Relaxed structures: In4TeSeS2

A uniaxial stress strained a sheet of In4TeSeS2 in its plane, at right angles to a shortest lattice vector. Positive strain is tensile. The atoms and the rest of the lattice relaxed, so that the only stress is the imposed one.

A sheet of In4TeSeS2, relaxed in PBE (GPAW):
8
Lattice="7.0034 0 0 0 4.0686 0 0 0 18.5581" pbc="T T F"
Te 0.119 0 6.446
S 3.618 2.034 6.895
In 4.739 0 7.99
In 1.327 2.034 7.997
In 4.752 0 10.809
In 1.297 2.034 10.812
S 3.614 2.034 11.913
Se 0.109 0 12.09

A sheet of In4TeSeS2, -2% uniaxial strain in its plane, at right angles to a shortest lattice vector, relaxed in r2SCAN (VASP):
8
Lattice="6.8139 0 0 0 4.0643 0 0 0 18.5581" pbc="T T F"
Te 0.126 0 6.44
S 3.529 2.032 6.913
In 4.606 0 8.003
In 1.266 2.032 8.005
In 4.622 0 10.8
In 1.247 2.032 10.801
S 3.528 2.032 11.902
Se 0.121 0 12.087

A sheet of In4TeSeS2, -2% uniaxial strain in its plane, at right angles to a shortest lattice vector, relaxed in PBE (GPAW):
8
Lattice="6.863 0 0 0 4.0916 0 0 0 18.5581" pbc="T T F"
Te 0.127 0 6.421
S 3.554 2.046 6.891
In 4.641 0 7.993
In 1.276 2.046 7.995
In 4.655 0 10.809
In 1.257 2.046 10.81
S 3.552 2.046 11.922
Se 0.121 0 12.112

A sheet of In4TeSeS2, -1% uniaxial strain in its plane, at right angles to a shortest lattice vector, relaxed in r2SCAN (VASP):
8
Lattice="6.8835 0 0 0 4.0518 0 0 0 18.5581" pbc="T T F"
Te 0.122 0 6.452
S 3.561 2.026 6.915
In 4.656 0 8.002
In 1.292 2.026 8.006
In 4.67 0 10.8
In 1.267 2.026 10.802
S 3.558 2.026 11.898
Se 0.115 0 12.077

A sheet of In4TeSeS2, -1% uniaxial strain in its plane, at right angles to a shortest lattice vector, relaxed in PBE (GPAW):
8
Lattice="6.933 0 0 0 4.0796 0 0 0 18.5581" pbc="T T F"
Te 0.123 0 6.434
S 3.586 2.04 6.892
In 4.69 0 7.991
In 1.301 2.04 7.996
In 4.704 0 10.809
In 1.277 2.04 10.811
S 3.583 2.04 11.918
Se 0.115 0 12.101

A sheet of In4TeSeS2, +1% uniaxial strain in its plane, at right angles to a shortest lattice vector, relaxed in r2SCAN (VASP):
8
Lattice="7.0225 0 0 0 4.0292 0 0 0 18.5581" pbc="T T F"
Te 0.115 0 6.478
S 3.624 2.015 6.919
In 4.753 0 7.999
In 1.341 2.015 8.008
In 4.766 0 10.8
In 1.307 2.015 10.804
S 3.619 2.015 11.89
Se 0.104 0 12.055

A sheet of In4TeSeS2, +1% uniaxial strain in its plane, at right angles to a shortest lattice vector, relaxed in PBE (GPAW):
8
Lattice="7.073 0 0 0 4.0585 0 0 0 18.5581" pbc="T T F"
Te 0.115 0 6.459
S 3.65 2.029 6.897
In 4.788 0 7.989
In 1.352 2.029 7.998
In 4.8 0 10.809
In 1.317 2.029 10.812
S 3.645 2.029 11.909
Se 0.104 0 12.079

A sheet of In4TeSeS2, +2% uniaxial strain in its plane, at right angles to a shortest lattice vector, relaxed in r2SCAN (VASP):
8
Lattice="7.092 0 0 0 4.0193 0 0 0 18.5581" pbc="T T F"
Te 0.111 0 6.491
S 3.656 2.01 6.922
In 4.802 0 7.998
In 1.367 2.01 8.008
In 4.813 0 10.801
In 1.326 2.01 10.804
S 3.649 2.01 11.885
Se 0.098 0 12.043

A sheet of In4TeSeS2, +2% uniaxial strain in its plane, at right angles to a shortest lattice vector, relaxed in PBE (GPAW):
8
Lattice="7.1431 0 0 0 4.0491 0 0 0 18.5581" pbc="T T F"
Te 0.112 0 6.472
S 3.683 2.025 6.9
In 4.837 0 7.988
In 1.377 2.025 7.998
In 4.847 0 10.81
In 1.336 2.025 10.813
S 3.676 2.025 11.904
Se 0.099 0 12.068

A sheet of In4TeSeS2, +2% uniaxial strain in its plane, at right angles to a shortest lattice vector, other dimensions held, relaxed in r2SCAN (VASP):
8
Lattice="7.092 0 0 0 4.0393 0 0 0 18.5581" pbc="T T F"
Te 0.113 0 6.497
S 3.658 2.02 6.927
In 4.799 0 7.999
In 1.365 2.02 8.008
In 4.811 0 10.801
In 1.325 2.02 10.804
S 3.651 2.02 11.879
Se 0.101 0 12.037

A sheet of In4TeSeS2, +2% uniaxial strain in its plane, at right angles to a shortest lattice vector, other dimensions held, relaxed in PBE (GPAW):
8
Lattice="7.1431 0 0 0 4.0688 0 0 0 18.5581" pbc="T T F"
Te 0.114 0 6.477
S 3.685 2.034 6.905
In 4.833 0 7.988
In 1.375 2.034 7.997
In 4.845 0 10.811
In 1.335 2.034 10.813
S 3.678 2.034 11.899
Se 0.102 0 12.062
